Relaxed structures: Fe5Si3

In Fe5Si3, one Fe atom in 20 (8-fold site) was replaced by Mn or Co. All runs used one cell of 32 atoms, in which the atoms and the lattice relaxed.

Mn substituting for Fe (8-fold site) in Fe5Si3 (P63/mcm), 1 in 20, spin-polarized, relaxed in PBEsol (VASP):
{"group": "P312", "cell": {"a": 6.624, "c": 9.259}, "sites": [["Fe", "1b", 0, 0, 0.5], ["Fe", "1e", "2/3", "1/3", 0], ["Fe", "1f", "2/3", "1/3", 0.5], ["Fe", "2g", 0, 0, 0.2493], ["Fe", "2i", "2/3", "1/3", 0.2505], ["Fe", "6l", 0.0943, 0.4264, 0.1245], ["Fe", "6l", 0.0946, 0.4283, 0.6248], ["Mn", "1a", 0, 0, 0], ["Si", "6l", 0.3328, 0.0616, 0.3754], ["Si", "6l", 0.3353, 0.0623, 0.8738]]}

Co substituting for Fe (8-fold site) in Fe5Si3 (P63/mcm), 1 in 20, spin-polarized, relaxed in PBEsol (VASP):
{"group": "P312", "cell": {"a": 6.614, "c": 9.249}, "sites": [["Co", "1a", 0, 0, 0], ["Fe", "1b", 0, 0, 0.5], ["Fe", "1e", "2/3", "1/3", 0], ["Fe", "1f", "2/3", "1/3", 0.5], ["Fe", "2g", 0, 0, 0.2516], ["Fe", "2i", "2/3", "1/3", 0.2502], ["Fe", "6l", 0.0942, 0.4269, 0.1247], ["Fe", "6l", 0.0949, 0.4284, 0.6244], ["Si", "6l", 0.3327, 0.0619, 0.8745], ["Si", "6l", 0.3335, 0.0619, 0.3747]]}
